Relaxed structures: BaHgO2

In BaHgO2, every Hg atom was replaced by Ca, Sr or Pb. Each began in the structure of BaHgO2, and the atoms and the lattice relaxed within its symmetry.

BaSrO2 (R-3m), unstable to distortion according to a learned potential, relaxed in PBEsol:
{"group": "R-3m", "cell": {"a": 4.058, "c": 21.549}, "sites": [["Ba", "3b", 0, 0, 0.5], ["O", "6c", 0, 0, 0.1029], ["Sr", "3a", 0, 0, 0]]}

BaSrO2 (R-3m), held on the lattice of BaHgO2, relaxed in PBEsol:
{"group": "R-3m", "cell": {"a": 4.096, "c": 19.21}, "sites": [["Ba", "3b", 0, 0, 0.5], ["O", "6c", 0, 0, 0.1112], ["Sr", "3a", 0, 0, 0]]}
